Tetragonal Mg4ZrScFe2Rh8 from first principles

Mg4ZrScFe2Rh8 was derived from Mg2ZrFeRh4 (P4/mmm) by replacing 50% of the Zr by Hf in an ordered pattern, then replacing Hf by Sc.

Method
We optimised the atoms and lattice with plane-wave PBEsol in GPAW, keeping the symmetry. We then ran r2SCAN (VASP) on the result. For comparison we relaxed it with the machine-learned potential PET-OMat-S.

Computing times, on virtual CPUs of a shared Intel Xeon server
Method | k-points | One run
PBEsol (GPAW) | 6×6×6 | 7.4 min on 8 CPUs
r2SCAN (VASP) | 6×6×6 | not given
PET-OMat-S | n/a | under 1 s on 1 CPU
PBEsol+DMFT (w2dynamics) | 6×6×6 | not given
One run is the wall time to compute the 16-atom cell from scratch, at fixed geometry with those k-points, plus any analysis of its bands, orbitals and charges, which differs between methods. DMFT's k-points and times are for primitive cells, which can have fewer atoms, and one run covers its bands and all the iterations of its loop.

The density of states is a broadened average over interpolated bands, and can be 20% or more from the value at the Fermi level itself. Bulk Mg4ZrScFe2Rh8 was computed with parallel spins. At its relaxed geometry under PBEsol, one antiparallel start ends about 115 meV per magnetic atom higher, and no other order was tried.

Structure
The crystal is tetragonal, I4/mmm (No. 139), with a = 6.160 Å, c = 12.374 Å. Its sites are Mg 4e (0, 0, 0.2494), 4c (0, 1/2, 0); Fe 4d (0, 1/2, 1/4); Sc 2a (0, 0, 0); Zr 2b (0, 0, 1/2); Rh 16m (0.250, 0.250, 0.1309).

Properties
Property | Method and value
Formation energy (eV/atom) | PBEsol gives −0.507, PET-OMat-S gives −0.518
Spin moment per atom (μB) | PBEsol gives 0.52, r2SCAN gives 0.53
Volume per atom (Å³) | PBEsol gives 14.67, PET-OMat-S gives 15.14
Bulk modulus (GPa) | PET-OMat-S gives 145
Density of states within 0.4 eV of E_F (states/eV per atom) | PBEsol gives 0.47, r2SCAN gives 0.36

It has no band gap in PBEsol. Dynamical mean-field theory (PBEsol+DMFT in w2dynamics; U = 6.6 eV and J = 0.82 eV on Fe d; U = 4.5 eV and J = 0.67 eV on Rh d) describes the paramagnet at 600 K. Such results depend on U and J. The paramagnet is a bad metal, in which d electrons of Fe scatter too strongly to form quasiparticles, so it has no mass enhancement. It has unscreened d moments of up to 3.0 μB.

Stability
At 0 K, PET-OMat-S finds no imaginary vibration in a supercell of 64 atoms.